Relaxed structures: MgO2

In MgO2, every Mg atom was replaced by Zn, Cd or Ba. Each began in the structure of MgO2, and the atoms and the lattice relaxed within its symmetry.

MgO2 (Pa-3), relaxed in r2SCAN (VASP):
{"group": "Pa-3", "cell": {"a": 4.826}, "sites": [["Mg", "4a", 0, 0, 0], ["O", "8c", 0.0896, 0.5896, 0.9104]]}

CdO2 (Pa-3), relaxed in r2SCAN (VASP):
{"group": "Pa-3", "cell": {"a": 5.331}, "sites": [["Cd", "4a", 0, 0, 0], ["O", "8c", 0.0811, 0.5811, 0.9189]]}

BaO2 (Pa-3), unstable to distortion according to a learned potential, relaxed in r2SCAN (VASP):
{"group": "Pa-3", "cell": {"a": 6.112}, "sites": [["Ba", "4a", 0, 0, 0], ["O", "8c", 0.0709, 0.5709, 0.9291]]}

BaO2 (Pa-3), unstable to distortion according to a learned potential, relaxed in PBEsol (VASP):
{"group": "Pa-3", "cell": {"a": 6.055}, "sites": [["Ba", "4a", 0, 0, 0], ["O", "8c", 0.0709, 0.5709, 0.9291]]}

CdO2 (Pa-3), held on the lattice of MgO2, relaxed in r2SCAN (VASP):
{"group": "Pa-3", "cell": {"a": 4.826}, "sites": [["Cd", "4a", 0, 0, 0], ["O", "8c", 0.0847, 0.5847, 0.9153]]}

CdO2 (Pa-3), held on the lattice of MgO2, relaxed in PBEsol (VASP):
{"group": "Pa-3", "cell": {"a": 4.836}, "sites": [["Cd", "4a", 0, 0, 0], ["O", "8c", 0.0846, 0.5846, 0.9154]]}
